Relaxed structures: MnGa2GeO6

In MnGa2GeO6, every Ge atom was replaced by Si, Sn or Pb. Each began in the structure of MnGa2GeO6, and the atoms and the lattice relaxed within its symmetry.

MnGa2SiO6 (P-6m2), held on the lattice of MnGa2GeO6, spin-polarized, relaxed in PBEsol (VASP):
{"group": "P-6m2", "cell": {"a": 3.209, "c": 12.114}, "sites": [["Ga", "2h", "1/3", "2/3", 0.2578], ["Mn", "1a", 0, 0, 0], ["O", "1c", "1/3", "2/3", 0], ["O", "1d", "1/3", "2/3", 0.5], ["O", "2g", 0, 0, 0.1978], ["O", "2i", "2/3", "1/3", 0.3594], ["Si", "1f", "2/3", "1/3", 0.5]]}
